Monoclinic Zr7ScPb8 from first principles

This crystal was derived from ScSi (Pnma) by replacing Si by Pb, then replacing 87.5% of the Sc by Zr in an ordered pattern.

We optimised the atoms and lattice with plane-wave r2SCAN in our DFT code, keeping the symmetry. We then ran the hybrid HSE06 (our DFT code) on the result. For comparison we relaxed it with PBEsol (our DFT code) and the machine-learned potential PET-OMAD-S.

Computing times, on virtual CPUs of a shared AMD EPYC server
Method | k-points | One run
r2SCAN (our DFT code) | 5×5×4 | 2 min on 2 CPUs
r2SCAN (VASP) | 5×5×4 | not given
PBEsol (our DFT code) | 5×5×4 | 2.3 min on 1 CPU
MS-B86bl (VASP) | 5×5×4 | not given
SCAN (VASP) | 5×5×4 | not given
HSE06 (our DFT code) | 5×5×4 | 98 s on 12 CPUs
PET-OMAD-S | n/a | under 1 s on 1 CPU
One run is the wall time to compute the 16-atom cell from scratch, at fixed geometry with those k-points, plus any analysis of its bands, orbitals and charges, which differs between methods.

HSE06 tends to make a metal's bands too wide and its moments too large, so a GGA is often nearer to measurement. The density of states is a broadened average over interpolated bands, and can be 20% or more from the value at the Fermi level itself.

The crystal is monoclinic (Cm). Its primitive cell in extended XYZ format, in Å:
16
Lattice="0.0119 4.4111 5.8145 0.0119 -4.4111 5.8145 7.6885 0 0.0162" pbc="T T T"
Pb 0.378 1.103 4.032
Pb 0.341 1.103 9.837
Pb 7.347 -1.122 7.666
Pb 7.335 -1.084 1.852
Pb 3.524 -1.105 6.909
Pb 3.524 3.311 6.909
Pb 4.186 1.103 4.674
Pb 4.223 -3.308 4.7
Zr 1.517 -3.308 6.733
Zr 1.51 1.103 6.766
Zr 6.205 3.281 4.932
Zr 6.205 -1.076 4.932
Zr 2.361 -1.08 9.643
Zr 2.349 -1.126 3.829
Zr 5.358 1.103 7.778
Sc 5.335 1.103 1.972

At 0 K, PET-OMAD-S finds no imaginary vibration at the zone centre.

Method | Formation energy (eV/atom) | Volume per atom (Å³) | Bulk modulus (GPa) | Density of states within 0.4 eV of E_F (states/eV per atom)
r2SCAN | −0.232 | 24.65 | n/a | 0.43
HSE06 | n/a | n/a | n/a | 0.36
PBEsol | −0.181 | 23.92 | n/a | 0.47
PET-OMAD-S | −0.186 | 23.96 | 87 | n/a

It has no band gap in r2SCAN, and the states at the Fermi level are mainly Zr d. It has none in HSE06 either.